Relaxed structures: Ta4FeCo

Films of Ta4FeCo with (100) faces were cut to different thicknesses. Each has the bulk's composition, and bare surfaces. The in-plane lattice was held at the bulk's, and all atoms relaxed.

The (100) surface of Ta4FeCo (I422), 6.0 Å film, relaxed in r2SCAN:
12
Lattice="6.0424 0 0 0 5.0535 0 0 0 17.9723" pbc="T T F"
Ta 1.111 1.268 6.744
Ta 4.932 3.785 6.744
Co 3.021 0 7.417
Fe 3.021 2.527 7.368
Ta 5.05 1.265 8.474
Ta 0.993 3.789 8.474
Ta 2.028 1.262 9.498
Ta 4.014 3.792 9.498
Fe 0 0 10.604
Co 0 2.527 10.555
Ta 4.132 1.259 11.228
Ta 1.911 3.795 11.228

The (100) surface of Ta4FeCo (I422), 6.0 Å film, relaxed in PBEsol:
12
Lattice="6.0267 0 0 0 4.9979 0 0 0 17.9723" pbc="T T F"
Ta 1.082 1.262 6.764
Ta 4.945 3.736 6.764
Fe 3.013 2.499 7.344
Co 3.013 0 7.411
Ta 5.033 1.253 8.481
Ta 0.994 3.745 8.481
Ta 2.019 1.246 9.491
Ta 4.007 3.752 9.491
Fe 0 0 10.629
Co 0 2.499 10.562
Ta 4.095 1.237 11.208
Ta 1.931 3.761 11.208

The (100) surface of Ta4FeCo (I422), 9.0 Å film, relaxed in r2SCAN:
18
Lattice="6.0424 0 0 0 5.0535 0 0 0 20.9856" pbc="T T F"
Ta 1.116 1.275 6.7
Ta 4.927 3.778 6.7
Co 3.021 0 7.443
Fe 3.021 2.527 7.449
Ta 5.068 1.257 8.447
Ta 0.974 3.797 8.447
Ta 2.021 1.278 9.501
Ta 4.022 3.776 9.501
Fe 0 0 10.493
Co 0 2.527 10.493
Ta 4.022 1.278 11.484
Ta 2.021 3.776 11.484
Ta 0.974 1.257 12.539
Ta 5.068 3.797 12.539
Co 3.021 0 13.542
Fe 3.021 2.527 13.537
Ta 4.927 1.275 14.285
Ta 1.116 3.778 14.285

The (100) surface of Ta4FeCo (I422), 9.0 Å film, relaxed in PBEsol:
18
Lattice="6.0267 0 0 0 4.9979 0 0 0 20.9856" pbc="T T F"
Ta 1.075 1.275 6.749
Ta 4.952 3.723 6.749
Co 3.013 0 7.439
Fe 3.013 2.499 7.382
Ta 5.033 1.248 8.475
Ta 0.993 3.75 8.475
Ta 2.032 1.261 9.512
Ta 3.994 3.737 9.512
Fe 0 0 10.493
Co 0 2.499 10.493
Ta 3.994 1.261 11.474
Ta 2.032 3.737 11.474
Ta 0.993 1.248 12.511
Ta 5.033 3.75 12.511
Co 3.013 0 13.547
Fe 3.013 2.499 13.603
Ta 4.952 1.275 14.236
Ta 1.075 3.723 14.236

The (100) surface of Ta4FeCo (I422), 12.1 Å film, relaxed in r2SCAN:
24
Lattice="6.0424 0 0 0 5.0535 0 0 0 23.9989" pbc="T T F"
Ta 1.103 1.269 6.711
Ta 4.939 3.785 6.711
Co 3.021 0 7.422
Fe 3.021 2.527 7.427
Ta 5.067 1.257 8.453
Ta 0.976 3.797 8.453
Ta 2.034 1.276 9.476
Ta 4.008 3.777 9.476
Co 0 2.527 10.519
Fe 0 0 10.579
Ta 4.022 1.257 11.462
Ta 2.02 3.796 11.462
Ta 1.001 1.269 12.537
Ta 5.041 3.784 12.537
Fe 3.021 2.527 13.42
Co 3.021 0 13.48
Ta 5.055 1.251 14.523
Ta 0.987 3.803 14.523
Ta 2.046 1.27 15.546
Ta 3.997 3.783 15.546
Fe 0 0 16.572
Co 0 2.527 16.577
Ta 4.125 1.258 17.288
Ta 1.918 3.795 17.288

The (100) surface of Ta4FeCo (I422), 12.1 Å film, relaxed in PBEsol:
24
Lattice="6.0267 0 0 0 4.9979 0 0 0 23.9989" pbc="T T F"
Ta 1.069 1.267 6.75
Ta 4.957 3.731 6.75
Co 3.013 0 7.425
Fe 3.013 2.499 7.393
Ta 5.04 1.246 8.477
Ta 0.986 3.752 8.477
Ta 2.04 1.258 9.489
Ta 3.987 3.739 9.489
Co 0 2.499 10.525
Fe 0 0 10.569
Ta 4.005 1.244 11.462
Ta 2.022 3.754 11.462
Ta 0.991 1.255 12.537
Ta 5.035 3.743 12.537
Fe 3.013 2.499 13.43
Co 3.013 0 13.474
Ta 5.053 1.24 14.51
Ta 0.974 3.757 14.51
Ta 2.027 1.253 15.522
Ta 4 3.745 15.522
Fe 0 0 16.606
Co 0 2.499 16.574
Ta 4.083 1.232 17.249
Ta 1.944 3.766 17.249
